Computed properties of Zr3Fe2Cu (Cmmm)

The starting structure is a calculated one from the Alexandria database (agm005779668).

We optimised the atoms and lattice with plane-wave r2SCAN in VASP, keeping the symmetry. We then ran BEEF-vdW (VASP) on the result. For comparison we relaxed it with PBEsol (VASP) and the machine-learned potential PET-OMat-S.

Computing times, on virtual CPUs of a shared Intel Xeon server
Method | k-points | One run
r2SCAN (VASP) | 9×9×12 | not given
r2SCAN (GPAW) | 9×9×12 | 8.7 min on 8 CPUs
PBEsol (VASP) | 9×9×12 | not given
BEEF-vdW (VASP) | 9×9×12 | not given
PET-OMat-S | n/a | under 1 s on 1 CPU
One run is the wall time to compute the 6-atom cell from scratch, at fixed geometry with those k-points, plus any analysis of its bands, orbitals and charges, which differs between methods.

The properties listed below are for a state with no moment on Fe. BEEF-vdW is a GGA with nonlocal correlation for dispersion forces, fitted with surface chemistry in mind. The density of states is a broadened average over interpolated bands, and can be 20% or more from the value at the Fermi level itself. The k-mesh alone can make changes of about 3% in the density of states, so its trend here is hardly resolved.

The crystal is orthorhombic (Cmmm). Its primitive cell in extended XYZ format, in Å:
6
Lattice="5.7122 4.3154 0 -7.159 -0.0098 0 0 0 3.1543" pbc="T T T"
Fe 3.554 3.59 1.577
Fe -5.001 0.715 1.577
Cu -0.723 2.153 1.577
Zr 0 0 0
Zr 1.462 2.887 0
Zr -2.909 1.418 0

Method | Formation energy (eV/atom) | Volume per atom (Å³) | Bulk modulus (GPa) | Density of states at E_F (states/eV per atom)
r2SCAN | −0.028 | 16.21 | n/a | 0.59
PBEsol | −0.194 | 15.77 | n/a | 0.71
PET-OMat-S | −0.171 | 16.37 | 127 | n/a
BEEF-vdW | n/a | n/a | n/a | 0.69

It has no band gap in r2SCAN, and the states at the Fermi level are mainly Zr d and Fe d.

At 0 K, PET-OMat-S finds no imaginary vibration in a supercell of 24 atoms.